Relaxed structures: Pt3SnSeS7

The amount of Au in Pt3SnSeS7 was varied, by putting it in place of one Pt atom (site 3 of 3) in cells of 48 and 24 atoms. In each cell the atoms and the lattice relaxed.

Pt3SnSeS7 (Cm), relaxed in rVV10:
{"group": "Cm", "cell": {"a": 22.109, "b": 3.671, "c": 6.357, "beta": 106.02}, "sites": [["Pt", "2a", 0.2522, 0, 0.2534], ["Pt", "2a", 0.4976, 0.5, 0.9941], ["Pt", "2a", 0.4991, 0, 0.496], ["S", "2a", 0.0551, 0.5, 0.2139], ["S", "2a", 0.0566, 0, 0.7196], ["S", "2a", 0.1906, 0.5, 0.0471], ["S", "2a", 0.3137, 0.5, 0.462], ["S", "2a", 0.3208, 0, 0.0074], ["S", "2a", 0.4403, 0, 0.7706], ["S", "2a", 0.4418, 0.5, 0.276], ["Se", "2a", 0.1782, 0, 0.4996], ["Sn", "2a", 0.2539, 0.5, 0.7602]]}

Pt3SnSeS7 (Cm), relaxed in HSE06+D3(BJ):
{"group": "Cm", "cell": {"a": 21.356, "b": 3.565, "c": 6.165, "beta": 106.21}, "sites": [["Pt", "2a", 0.2521, 0, 0.253], ["Pt", "2a", 0.4976, 0.5, 0.9942], ["Pt", "2a", 0.4993, 0, 0.4967], ["S", "2a", 0.0555, 0.5, 0.2145], ["S", "2a", 0.0572, 0, 0.7213], ["S", "2a", 0.1899, 0.5, 0.0449], ["S", "2a", 0.3141, 0.5, 0.4633], ["S", "2a", 0.3212, 0, 0.0072], ["S", "2a", 0.4398, 0, 0.77], ["S", "2a", 0.4415, 0.5, 0.2762], ["Se", "2a", 0.1779, 0, 0.499], ["Sn", "2a", 0.2538, 0.5, 0.7597]]}

Au substituting for Pt (site 3 of 3) in Pt3SnSeS7 (Cm), 8.33% Au, spin-polarized, relaxed in r2SCAN+D3(BJ):
48
Lattice="-1.6071 7.2093 5.991 1.5854 7.2194 -6.0091 -11.2322 -1.7892 0.0557" pbc="T T T"
Pt -9.611 5.432 -5.919
S -8.718 7.235 -4.604
Sn -4.489 5.413 -4.527
S -0.095 7.215 -4.291
Se -3.254 3.605 -3.013
Se -3.261 7.232 -3.005
Pt -10.43 3.623 -2.923
Pt -10.431 7.232 -2.926
S -6.361 9.201 -2.83
S -6.276 5.328 -2.74
S -9.528 1.82 -1.627
S -9.534 5.426 -1.627
S -9.538 9.039 -1.635
Pt -5.245 3.58 -1.493
Au -5.269 7.223 -1.501
Pt -5.29 10.864 -1.516
S -0.865 1.802 -1.264
S -0.872 5.407 -1.268
S -0.877 9.022 -1.277
S -0.882 12.626 -1.277
S -4.254 1.789 -0.261
S -4.255 9.118 -0.281
S -4.266 12.648 -0.283
S -4.169 5.24 -0.191
S -7.135 0.001 0.026
S -7.138 3.61 -0.01
S -7.167 7.212 0.006
S -7.172 10.84 0.001
Pt -11.199 1.817 0.086
Pt -11.211 5.426 0.077
Pt -11.21 9.035 0.075
S -10.316 3.629 1.393
Sn -6.065 5.405 1.445
S -10.319 7.231 1.388
Sn -6.099 9.031 1.443
S -10.324 10.84 1.39
Sn -6.108 1.823 1.478
S -1.679 3.599 1.71
S -1.693 7.21 1.699
S -1.693 10.817 1.695
Se -4.872 3.616 3.005
Se -4.876 7.224 2.973
Pt -12.026 3.621 3.075
Pt -12.032 7.226 3.07
S -7.866 5.434 3.25
S -7.874 9.007 3.253
S -11.132 5.426 4.371
Pt -6.865 7.217 4.496

Au substituting for Pt (site 3 of 3) in Pt3SnSeS7 (Cm), 8.33% Au, spin-polarized, relaxed in rVV10:
48
Lattice="-1.6425 7.3744 6.1345 1.6227 7.3826 -6.1496 -11.0032 -1.8308 0.1857" pbc="T T T"
Pt -9.344 5.554 -5.926
Sn -4.356 5.535 -4.569
S -8.44 7.397 -4.581
S -0.087 7.378 -4.383
Se -3.096 3.686 -3.014
Se -3.094 7.393 -3.015
Pt -10.181 3.703 -2.86
Pt -10.182 7.395 -2.864
S -6.246 9.412 -2.818
S -6.177 5.428 -2.745
S -9.273 1.858 -1.54
Pt -5.127 3.656 -1.465
S -9.278 5.547 -1.537
Au -5.146 7.386 -1.47
S -9.283 9.243 -1.548
Pt -5.165 11.117 -1.485
S -0.869 1.843 -1.288
S -0.873 5.529 -1.29
S -0.881 9.228 -1.301
S -0.885 12.915 -1.299
S -4.12 1.828 -0.209
S -4.107 9.349 -0.217
S -4.133 12.938 -0.227
S -4.037 5.353 -0.141
S -7.048 0.003 0.091
S -7.052 3.689 0.056
S -7.081 7.379 0.077
S -7.079 11.087 0.063
Pt -10.966 1.856 0.22
Pt -10.977 5.549 0.211
Pt -10.977 9.24 0.209
Sn -5.962 5.529 1.537
S -10.077 7.395 1.549
Sn -5.988 9.236 1.537
Sn -6.005 1.864 1.578
S -10.074 3.708 1.558
S -10.083 11.086 1.554
S -1.719 7.375 1.741
S -1.718 11.064 1.74
S -1.706 3.682 1.753
Se -4.746 3.702 3.141
Se -4.75 7.387 3.11
Pt -11.816 3.703 3.277
Pt -11.818 7.389 3.272
S -7.792 5.561 3.397
S -7.798 9.21 3.398
S -10.915 5.548 4.601
Pt -6.78 7.382 4.668

Au substituting for Pt (site 3 of 3) in Pt3SnSeS7 (Cm), 8.33% Au, spin-polarized, relaxed in HSE06+D3(BJ):
48
Lattice="-1.6034 7.1507 5.9443 1.576 7.162 -5.9653 -10.6492 -1.7693 0.1983" pbc="T T T"
Pt -9.035 5.395 -5.732
Sn -4.206 5.373 -4.426
S -8.156 7.183 -4.427
S -0.09 7.157 -4.261
Se -2.986 3.581 -2.919
Se -2.994 7.179 -2.919
Pt -9.855 3.598 -2.763
Pt -9.855 7.179 -2.766
S -6.064 9.123 -2.743
S -5.964 5.304 -2.642
S -8.969 1.811 -1.479
S -8.976 5.387 -1.479
S -8.98 8.974 -1.489
Pt -4.955 3.555 -1.407
Au -4.983 7.167 -1.417
Pt -5.009 10.779 -1.435
S -0.846 1.787 -1.251
S -0.854 5.362 -1.257
S -0.86 8.952 -1.267
S -0.866 12.524 -1.268
S -3.98 1.779 -0.183
S -3.987 9.033 -0.214
S -3.996 12.547 -0.211
S -3.888 5.203 -0.108
S -6.829 0.003 0.098
S -6.831 3.589 0.062
S -6.864 7.156 0.087
S -6.87 10.754 0.075
Pt -10.613 1.808 0.228
Pt -10.629 5.389 0.218
Pt -10.627 8.969 0.215
Sn -5.823 1.812 1.534
S -9.749 3.609 1.522
Sn -5.771 5.364 1.507
S -9.752 7.179 1.518
Sn -5.81 8.96 1.505
S -9.757 10.76 1.522
S -1.663 3.566 1.693
S -1.681 7.151 1.678
S -1.681 10.728 1.673
Se -4.602 7.169 3.025
Se -4.602 3.585 3.056
Pt -11.445 3.597 3.188
Pt -11.452 7.172 3.183
S -7.555 5.392 3.295
S -7.565 8.939 3.299
S -10.569 5.388 4.473
Pt -6.573 7.161 4.534

Au substituting for Pt (site 3 of 3) in Pt3SnSeS7 (Cm), 16.7% Au, spin-polarized, relaxed in r2SCAN+D3(BJ):
24
Lattice="-1.5751 3.6189 6.0025 1.581 3.6126 -5.9971 -11.2567 -1.8158 0.0164" pbc="T T T"
Pt -9.645 1.797 -5.947
S -0.092 3.617 -4.27
Pt -10.452 -0.011 -2.953
Se -3.264 3.609 -3.013
Pt -10.448 3.607 -2.949
S -6.329 1.676 -2.818
S -9.552 1.796 -1.66
Au -5.266 3.611 -1.506
S -0.869 1.807 -1.259
S -0.864 5.425 -1.252
S -4.219 1.7 -0.25
S -4.2 5.556 -0.217
S -7.151 -0.001 0.002
S -7.162 3.612 -0.004
Pt -11.222 1.798 0.052
S -10.326 -0.01 1.362
Sn -6.085 1.805 1.447
S -10.326 3.605 1.357
Sn -6.083 5.42 1.449
S -1.67 3.618 1.72
Se -4.854 3.611 2.963
S -7.889 1.903 3.212
S -11.129 1.802 4.344
Pt -6.845 3.615 4.485

Au substituting for Pt (site 3 of 3) in Pt3SnSeS7 (Cm), 16.7% Au, spin-polarized, relaxed in rVV10:
24
Lattice="-1.6143 3.7029 6.1435 1.6192 3.6973 -6.1389 -11.0171 -1.8568 0.1525" pbc="T T T"
Pt -9.364 1.843 -5.95
S -0.081 3.702 -4.366
Se -3.092 3.695 -3.021
Pt -10.193 -0.01 -2.886
Pt -10.189 3.694 -2.882
S -6.214 1.716 -2.811
S -9.288 1.839 -1.568
Au -5.14 3.696 -1.475
S -0.874 1.849 -1.285
S -0.865 5.552 -1.275
S -4.076 1.729 -0.189
S -4.061 5.688 -0.164
S -7.061 -0.002 0.069
S -7.074 3.697 0.067
Pt -10.98 1.841 0.191
S -10.078 -0.008 1.53
Sn -5.979 1.848 1.544
S -10.076 3.691 1.526
Sn -5.977 5.546 1.546
S -1.696 3.702 1.763
Se -4.727 3.696 3.1
S -7.818 1.956 3.353
S -10.902 1.847 4.579
Pt -6.759 3.699 4.656
